Computed properties of In2BBi3 (Cm)

This crystal was derived from In2AlSb3 (Cm; itself made from InSb by substitution) by replacing Sb by Bi, then replacing Al by B.

The DFT code relaxed the cell in PBEsol, with the DFT code's soft PAW datasets, plane waves to 420 eV, Gaussian smearing of 0.1 eV. A copy was also relaxed with the hybrid HSE06 and the hybrid HSE12s+SOC.

Computing times, on virtual CPUs of a shared AMD EPYC server
Method | k-points | One run
PBEsol | 9×9×5 | 71 s on 1 CPU
HSE12s+SOC | 7×7×4 | 3.7 min on 16 CPUs
HSE06 | 7×7×4 | 84 s on 4 CPUs
One run is the wall time to compute the 6-atom cell from scratch, at fixed geometry with those k-points, plus any analysis of its bands, orbitals and charges, which differs between methods.

An atom moved by 1.0 Å as the cell relaxed, so its bonds may not be those that it was built with. The cell's proportions changed by 33% as it relaxed. A machine-learned potential finds that this structure, once disturbed, distorts and gains at least 45 meV per atom. HSE06 tends to make a metal's bands too wide and its moments too large, so a GGA is often nearer to measurement. HSE12s+SOC tends to make a metal's bands too wide and its moments too large, so a GGA is often nearer to measurement. HSE12s is a refit of the screened hybrid HSE06, with more exact exchange of half the range. The density of states is a broadened average over interpolated bands, and can be 20% or more from the value at the Fermi level itself.

The crystal is monoclinic (Cm). Its primitive cell in extended XYZ format, in Å:
6
Lattice="2.8694 -2.7268 -0.2526 2.8694 2.7268 -0.2526 -2.242 0 9.9472" pbc="T T T"
B -0.337 0 6.189
In 0.611 0 8.294
In 3.089 0 1.832
Bi 0.076 0 0.062
Bi 3.03 0 5.93
Bi 0.277 0 3.912

Formation energy (eV/atom): PBEsol gives 0.392, HSE06 gives 0.435
Volume per atom (Å³): PBEsol gives 25.43, HSE06 gives 26.10, HSE12s+SOC gives 26.71
Density of states at E_F (states/eV per atom): PBEsol gives 0.47, HSE06 gives 0.41, HSE12s+SOC gives 0.44
Highest phonon at Γ (cm⁻¹): PBEsol gives 509, HSE06 gives 524

It has no band gap in PBEsol. It has none in HSE12s+SOC or HSE06 either. r2SCAN in a DFT program has no result, as its relaxation didn't settle in 14 steps.

At 0 K, PBEsol finds it unstable, with imaginary vibration at the zone centre (down to 28i cm⁻¹). In PBEsol it is unstable against its elements.